Relaxed structures: LiCo2Si

Superlattices of LiCo2Si and LiIr2Si were built with (111) interfaces. Each has n planes of Co and then n of Ir, and n was varied. Each stands free: its atoms and lattice relaxed, so the two kinds of layer share one in-plane lattice. The two pure crystals are given unstrained, in the same structure.

LiCo2Si (Fm-3m), relaxed in r2SCAN (our DFT code):
{"group": "Fm-3m", "cell": {"a": 5.409}, "sites": [["Co", "8c", 0.25, 0.25, 0.25], ["Li", "4a", 0, 0, 0], ["Si", "4b", 0, 0, 0.5]]}

LiCo2Si (Fm-3m), relaxed in LDA (VASP):
{"group": "Fm-3m", "cell": {"a": 5.359}, "sites": [["Co", "8c", 0.25, 0.25, 0.25], ["Li", "4a", 0, 0, 0], ["Si", "4b", 0, 0, 0.5]]}

LiCo2Si (Fm-3m), relaxed in rMS-RPBEl (VASP):
{"group": "Fm-3m", "cell": {"a": 5.428}, "sites": [["Co", "8c", 0.25, 0.25, 0.25], ["Li", "4a", 0, 0, 0], ["Si", "4b", 0, 0, 0.5]]}

LiCo2Si (Fm-3m), relaxed in r2SCAN+rVV10 (our DFT code):
{"group": "Fm-3m", "cell": {"a": 5.396}, "sites": [["Co", "8c", 0.25, 0.25, 0.25], ["Li", "4a", 0, 0, 0], ["Si", "4b", 0, 0, 0.5]]}

LiCo2Si (Fm-3m), relaxed in HSE06 (our DFT code):
{"group": "Fm-3m", "cell": {"a": 5.382}, "sites": [["Co", "8c", 0.25, 0.25, 0.25], ["Li", "4a", 0, 0, 0], ["Si", "4b", 0, 0, 0.5]]}

LiCo2Si (Fm-3m), relaxed in HSE12s (our DFT code):
{"group": "Fm-3m", "cell": {"a": 5.362}, "sites": [["Co", "8c", 0.25, 0.25, 0.25], ["Li", "4a", 0, 0, 0], ["Si", "4b", 0, 0, 0.5]]}

LiCoIrSi (F-43m), 1 + 1 superlattice, relaxed in PBEsol (our DFT code):
{"group": "F-43m", "cell": {"a": 5.6}, "sites": [["Co", "4d", 0.25, 0.25, 0.75], ["Ir", "4c", 0.25, 0.25, 0.25], ["Li", "4a", 0, 0, 0], ["Si", "4b", 0, 0, 0.5]]}

LiCoIrSi (F-43m), 1 + 1 superlattice, relaxed in LDA (VASP):
{"group": "F-43m", "cell": {"a": 5.573}, "sites": [["Co", "4c", 0.25, 0.25, 0.25], ["Ir", "4d", 0.25, 0.25, 0.75], ["Li", "4a", 0, 0, 0], ["Si", "4b", 0, 0, 0.5]]}

LiCoIrSi (F-43m), 1 + 1 superlattice, relaxed in rMS-RPBEl (VASP):
{"group": "F-43m", "cell": {"a": 5.624}, "sites": [["Co", "4c", 0.25, 0.25, 0.25], ["Ir", "4d", 0.25, 0.25, 0.75], ["Li", "4a", 0, 0, 0], ["Si", "4b", 0, 0, 0.5]]}

LiCoIrSi (F-43m), 1 + 1 superlattice, relaxed in r2SCAN+rVV10 (our DFT code):
{"group": "F-43m", "cell": {"a": 5.599}, "sites": [["Co", "4d", 0.25, 0.25, 0.75], ["Ir", "4c", 0.25, 0.25, 0.25], ["Li", "4a", 0, 0, 0], ["Si", "4b", 0, 0, 0.5]]}

LiCoIrSi (F-43m), 1 + 1 superlattice, relaxed in HSE06 (our DFT code):
{"group": "F-43m", "cell": {"a": 5.595}, "sites": [["Co", "4d", 0.25, 0.25, 0.75], ["Ir", "4c", 0.25, 0.25, 0.25], ["Li", "4a", 0, 0, 0], ["Si", "4b", 0, 0, 0.5]]}

LiCoIrSi (F-43m), 1 + 1 superlattice, relaxed in HSE12s (our DFT code):
{"group": "F-43m", "cell": {"a": 5.585}, "sites": [["Co", "4c", 0.25, 0.25, 0.25], ["Ir", "4d", 0.25, 0.25, 0.75], ["Li", "4a", 0, 0, 0], ["Si", "4b", 0, 0, 0.5]]}

LiCoIrSi (R-3m), 2 + 2 superlattice, relaxed in PBEsol (our DFT code):
{"group": "R-3m", "cell": {"a": 3.952, "c": 19.478}, "sites": [["Co", "6c", 0, 0, 0.3737], ["Ir", "6c", 0, 0, 0.1226], ["Li", "3a", 0, 0, 0], ["Li", "3b", 0, 0, 0.5], ["Si", "6c", 0, 0, 0.2545]]}

LiCoIrSi (R-3m), 2 + 2 superlattice, relaxed in r2SCAN+rVV10 (our DFT code):
{"group": "R-3m", "cell": {"a": 3.95, "c": 19.483}, "sites": [["Co", "6c", 0, 0, 0.3733], ["Ir", "6c", 0, 0, 0.1223], ["Li", "3a", 0, 0, 0], ["Li", "3b", 0, 0, 0.5], ["Si", "6c", 0, 0, 0.2543]]}

LiCoIrSi (P3m1), 3 + 3 superlattice, relaxed in PBEsol (our DFT code):
{"group": "P3m1", "cell": {"a": 3.959, "c": 9.722}, "sites": [["Co", "1a", 0, 0, 0.2439], ["Co", "1b", "1/3", "2/3", 0.0825], ["Co", "1c", "2/3", "1/3", 0.9237], ["Ir", "1a", 0, 0, 0.7591], ["Ir", "1b", "1/3", "2/3", 0.583], ["Ir", "1c", "2/3", "1/3", 0.4081], ["Li", "1a", 0, 0, 0.0075], ["Li", "1b", "1/3", "2/3", 0.3205], ["Li", "1c", "2/3", "1/3", 0.6721], ["Si", "1a", 0, 0, 0.4944], ["Si", "1b", "1/3", "2/3", 0.845], ["Si", "1c", "2/3", "1/3", 0.1602]]}

LiCoIrSi (P3m1), 3 + 3 superlattice, relaxed in r2SCAN+rVV10 (our DFT code):
{"group": "P3m1", "cell": {"a": 3.957, "c": 9.723}, "sites": [["Co", "1a", 0, 0, 0.2434], ["Co", "1b", "1/3", "2/3", 0.0825], ["Co", "1c", "2/3", "1/3", 0.9241], ["Ir", "1a", 0, 0, 0.7598], ["Ir", "1b", "1/3", "2/3", 0.583], ["Ir", "1c", "2/3", "1/3", 0.4076], ["Li", "1a", 0, 0, 0.0078], ["Li", "1b", "1/3", "2/3", 0.32], ["Li", "1c", "2/3", "1/3", 0.6722], ["Si", "1a", 0, 0, 0.4946], ["Si", "1b", "1/3", "2/3", 0.8448], ["Si", "1c", "2/3", "1/3", 0.1602]]}

LiIr2Si (Fm-3m), relaxed in r2SCAN (our DFT code):
{"group": "Fm-3m", "cell": {"a": 5.769}, "sites": [["Ir", "8c", 0.25, 0.25, 0.25], ["Li", "4a", 0, 0, 0], ["Si", "4b", 0, 0, 0.5]]}

LiIr2Si (Fm-3m), relaxed in PBEsol (our DFT code):
{"group": "Fm-3m", "cell": {"a": 5.756}, "sites": [["Ir", "8c", 0.25, 0.25, 0.25], ["Li", "4a", 0, 0, 0], ["Si", "4b", 0, 0, 0.5]]}

LiIr2Si (Fm-3m), relaxed in LDA (VASP):
{"group": "Fm-3m", "cell": {"a": 5.74}, "sites": [["Ir", "8c", 0.25, 0.25, 0.25], ["Li", "4a", 0, 0, 0], ["Si", "4b", 0, 0, 0.5]]}

LiIr2Si (Fm-3m), relaxed in rMS-RPBEl (VASP):
{"group": "Fm-3m", "cell": {"a": 5.767}, "sites": [["Ir", "8c", 0.25, 0.25, 0.25], ["Li", "4a", 0, 0, 0], ["Si", "4b", 0, 0, 0.5]]}

LiIr2Si (Fm-3m), relaxed in r2SCAN+rVV10 (our DFT code):
{"group": "Fm-3m", "cell": {"a": 5.755}, "sites": [["Ir", "8c", 0.25, 0.25, 0.25], ["Li", "4a", 0, 0, 0], ["Si", "4b", 0, 0, 0.5]]}

LiIr2Si (Fm-3m), relaxed in HSE06 (our DFT code):
{"group": "Fm-3m", "cell": {"a": 5.748}, "sites": [["Ir", "8c", 0.25, 0.25, 0.25], ["Li", "4a", 0, 0, 0], ["Si", "4b", 0, 0, 0.5]]}
